Orthorhombic ZrVSi2 from first principles

ZrVSi2 was built from ZrTiSi2 (Pmc21; itself made from TiSi by substitution) by replacing Ti by V.

Method
The geometry is from PBE (GPAW, 550 eV cutoff) under symmetry constraints. Single-point runs followed with LAK (VASP). Values from the machine-learned potential PET-MAD-S 1.6 follow a separate relaxation.

Computing times, on virtual CPUs of a shared server
Method | k-points | One run
PBE (GPAW) | 10×7×6 | 3.1 min on 4 CPUs
LAK (VASP) | 10×7×6 | not given
PET-MAD-S 1.6 | n/a | under 1 s on 1 CPU
One run is the wall time to compute the 8-atom cell from scratch, at fixed geometry with those k-points, plus any analysis of its bands, orbitals and charges, which differs between methods.

The density of states is a broadened average over interpolated bands, and can be 20% or more from the value at the Fermi level itself.

Structure
data_ZrVSi2
_symmetry_space_group_name_H-M 'Pmc21'
_symmetry_Int_Tables_number 26
_cell_length_a 3.715
_cell_length_b 5.087
_cell_length_c 6.643
_cell_angle_alpha 90
_cell_angle_beta 90
_cell_angle_gamma 90
loop_
_atom_site_label
_atom_site_fract_x
_atom_site_fract_y
_atom_site_fract_z
Si1 0 0.3999 0.0442
Si2 0.5 0.1211 0.9574
V1 0.5 0.3691 0.3229
Zr1 0 0.1184 0.6755

Properties
Property | PBE | PET-MAD-S 1.6 | LAK
Formation energy (eV/atom) | −0.564 | −0.594 | n/a
Volume per atom (Å³) | 15.69 | 15.39 | n/a
Bulk modulus (GPa) | n/a | 151 | n/a
Density of states at E_F (states/eV per atom) | 0.67 | n/a | 0.55

It has no band gap in PBE, and the states at the Fermi level are mainly V d.

Stability
At 0 K, PET-MAD-S 1.6 finds no imaginary vibration in a supercell of 64 atoms.